Crystal record: Hf3ZrIr4Sn4 (Pm)

This crystal was built from HfIrSn (P-62m) by relaxing it anew from a structure of space group Pnma, then replacing 25% of the Hf by Zr in an ordered pattern.

How was it computed?
We optimised the atoms and lattice with plane-wave r2SCAN in VASP, keeping the symmetry. For comparison we relaxed it with PBEsol (VASP) and the machine-learned potential SevenNet-l3i5.

Computing times, on virtual CPUs of a shared AMD EPYC server
Method | k-points | One run
r2SCAN (VASP) | 5×7×4 | 3.4 min on 8 CPUs
PBEsol (VASP) | 5×7×4 | 3.5 min on 4 CPUs
MS-PBEl (VASP) | 5×7×4 | 3.7 min on 8 CPUs
SevenNet-l3i5 | n/a | under 1 s on 1 CPU
One run is the wall time to compute the 12-atom cell from scratch, at fixed geometry with those k-points, plus any analysis of its bands, orbitals and charges, which differs between methods.

The density of states is a broadened average over interpolated bands, and can be 20% or more from the value at the Fermi level itself.

Where are the atoms?
The crystal is monoclinic, Pm (No. 6), with a = 6.926 Å, b = 4.261 Å, c = 7.890 Å, β = 90.1°. Its sites are Sn 1a (0.739, 0, 0.406), 1b (0.263, 1/2, 0.594), 1b (0.762, 1/2, 0.908), 1a (0.236, 0, 0.092); Zr 1a (0.521, 0, 0.724); Hf 1b (0.480, 1/2, 0.272), 1b (0.981, 1/2, 0.229), 1a (0.018, 0, 0.770); Ir 1a (0.623, 0, 0.082), 1b (0.375, 1/2, 0.923), 1b (0.877, 1/2, 0.581), 1a (0.126, 0, 0.419).

What is known of its stability?
At 0 K, SevenNet-l3i5 finds it unstable against strain.

What does the calculation predict?
Property | r2SCAN | PBEsol | SevenNet-l3i5
Formation energy (eV/atom) | −0.610 | −0.581 | −0.579
Volume per atom (Å³) | 19.40 | 18.96 | 19.65
Density of states within 0.4 eV of E_F (states/eV per atom) | 0.45 | 0.48 | n/a

It has no band gap in r2SCAN, and the states at the Fermi level are mainly Ir d and Hf d.